Relaxed structures: CsKClI

Shear strain was applied to CsKClI between [1-100] and [0001]. The strain is the decrease of the right angle between them, in hundredths of a radian. Indices refer to the conventional cell of the ordered crystal (R3m). Only the atoms relaxed in the strained cells.

CsKClI (R3m), +1.12% shear strain between [1-100] and [0001], relaxed in PBE (VASP):
{"group": "Cm", "cell": {"a": 8.66, "b": 5.0, "c": 8.794, "beta": 108.52}, "sites": [["Cl", "2a", 0.2434, 0, 0.7281], ["Cs", "2a", 0.491, 0.5, 0.9721], ["I", "2a", 0.258, 0.5, 0.2749], ["K", "2a", 0.0075, 0.5, 0.5249]]}

CsKClI (R3m), +2.25% shear strain between [1-100] and [0001], relaxed in PBE (VASP):
{"group": "Cm", "cell": {"a": 8.66, "b": 5.0, "c": 8.764, "beta": 107.94}, "sites": [["Cl", "2a", 0.244, 0, 0.7282], ["Cs", "2a", 0.4913, 0.5, 0.9721], ["I", "2a", 0.2578, 0.5, 0.2749], ["K", "2a", 0.0068, 0.5, 0.5248]]}

CsKClI (R3m), +3.38% shear strain between [1-100] and [0001], relaxed in PBE (VASP):
{"group": "Cm", "cell": {"a": 8.661, "b": 5.0, "c": 8.733, "beta": 107.36}, "sites": [["Cl", "2a", 0.2448, 0, 0.7283], ["Cs", "2a", 0.4915, 0.5, 0.972], ["I", "2a", 0.2575, 0.5, 0.2749], ["K", "2a", 0.0062, 0.5, 0.5247]]}

CsKClI (R3m), +3.38% shear strain between [1-100] and [0001], relaxed in r2SCAN (VASP):
{"group": "Cm", "cell": {"a": 8.547, "b": 4.934, "c": 8.646, "beta": 107.29}, "sites": [["Cl", "2a", 0.243, 0, 0.7248], ["Cs", "2a", 0.4909, 0.5, 0.9708], ["I", "2a", 0.2586, 0.5, 0.2773], ["K", "2a", 0.0076, 0.5, 0.5271]]}
